Relaxed structures: Li5In4

Films of Li5In4 were cut with (0001) or (10-10) faces. Each has the bulk's composition, and bare surfaces. Indices refer to the conventional cell of the ordered crystal (P-3m1). On the cubic axes of the simpler crystal in which Li and In aren't told apart, (0001) is of the type {111} and (10-10) is of the type {211}. The in-plane lattice was held at the bulk's, and all atoms relaxed.

Li5In4 (P-3m1), relaxed in LDA (SIESTA):
{"group": "P-3m1", "cell": {"a": 4.653, "c": 8.653}, "sites": [["In", "2c", 0, 0, 0.1674], ["In", "2d", "1/3", "2/3", 0.7042], ["Li", "1b", 0, 0, 0.5], ["Li", "2d", "1/3", "2/3", 0.0473], ["Li", "2d", "1/3", "2/3", 0.3803]]}

The (0001) surface of Li5In4 (P-3m1), 8.8 Å film, relaxed in PBEsol (Quantum ESPRESSO):
9
Lattice="4.7164 0 0 -2.3582 4.0845 0 0 0 20.954" pbc="T T F"
Li 0 2.723 6.638
In 0 0 7.583
In 2.358 1.362 8.554
Li 0 2.723 9.454
Li 0 0 10.477
Li 2.358 1.362 11.5
In 0 2.723 12.4
In 0 0 13.371
Li 2.358 1.362 14.316

The (0001) surface of Li5In4 (P-3m1), 8.8 Å film, relaxed in LDA (SIESTA):
9
Lattice="4.6519 0 0 -2.326 4.0287 0 0 0 20.954" pbc="T T F"
Li 0 2.686 6.663
In 0 0 7.635
In 2.326 1.343 8.612
Li 0 2.686 9.472
Li 0 0 10.477
Li 2.326 1.343 11.482
In 0 2.686 12.342
In 0 0 13.319
Li 2.326 1.343 14.291

The (10-10) surface of Li5In4 (P-3m1), 8.2 Å film, relaxed in PBEsol (Quantum ESPRESSO) (doubtful: the cells may differ in a second way, such as a distortion that only some of them made, so their differences needn't come from the stated change):
18
Lattice="4.7164 0 0 0 8.7798 0 0 0 19.8016" pbc="T T F"
Li 0 1.939 5.949
Li 0 7.603 6.562
Li 2.358 3.532 6.699
In 2.358 0.662 7.326
In 0 4.797 7.328
In 2.358 6.42 8.074
In 0 2.101 8.755
Li 0 7.944 9.41
Li 2.358 3.729 9.522
Li 0 5.051 10.28
Li 2.358 0.836 10.392
In 2.358 6.679 11.046
In 0 2.359 11.728
In 2.358 3.983 12.473
In 0 8.118 12.476
Li 0 5.248 13.103
Li 2.358 1.177 13.24
Li 2.358 6.841 13.853
